Relaxed structures: NiTiO3

In NiTiO3, one Ti atom in 8 was replaced by In or Ta. All runs used one cell of 40 atoms, in which the atoms and the lattice relaxed.

In substituting for Ti in NiTiO3 (R-3), 1 in 8, spin-polarized, relaxed in PBEsol (VASP):
{"group": "R3", "cell": {"a": 10.071, "c": 13.561}, "sites": [["In", "3a", 0, 0, 0.1328], ["Ni", "3a", 0, 0, 0.3464], ["Ni", "3a", 0, 0, 0.652], ["Ni", "9b", 0.0046, 0.5019, 0.348], ["Ni", "9b", 0.168, 0.3362, 0.9859], ["O", "9b", 0.0058, 0.843, 0.2514], ["O", "9b", 0.0064, 0.35, 0.2477], ["O", "9b", 0.011, 0.8299, 0.5815], ["O", "9b", 0.0148, 0.6776, 0.0862], ["O", "9b", 0.0179, 0.2008, 0.0806], ["O", "9b", 0.1564, 0.008, 0.7526], ["O", "9b", 0.1641, 0.4904, 0.0852], ["O", "9b", 0.1723, 0.6815, 0.5837], ["Ti", "3a", 0, 0, 0.8575], ["Ti", "9b", 0.0012, 0.4999, 0.1439], ["Ti", "9b", 0.1668, 0.8321, 0.1905]]}

Ta substituting for Ti in NiTiO3 (R-3), 1 in 8, spin-polarized, relaxed in PBEsol (VASP):
{"group": "R3", "cell": {"a": 10.054, "c": 13.632}, "sites": [["Ni", "3a", 0, 0, 0.3532], ["Ni", "3a", 0, 0, 0.6528], ["Ni", "9b", 0.0019, 0.5019, 0.3475], ["Ni", "9b", 0.1671, 0.8326, 0.9842], ["O", "9b", 0.0054, 0.3485, 0.2477], ["O", "9b", 0.0078, 0.8484, 0.2469], ["O", "9b", 0.0105, 0.8297, 0.5819], ["O", "9b", 0.014, 0.1777, 0.0839], ["O", "9b", 0.0164, 0.6765, 0.0856], ["O", "9b", 0.1562, 0.0049, 0.7522], ["O", "9b", 0.161, 0.4849, 0.0866], ["O", "9b", 0.1721, 0.6821, 0.5808], ["Ta", "3a", 0, 0, 0.1475], ["Ti", "3a", 0, 0, 0.8555], ["Ti", "9b", 0.168, 0.831, 0.4779], ["Ti", "9b", 0.1703, 0.3429, 0.1884]]}
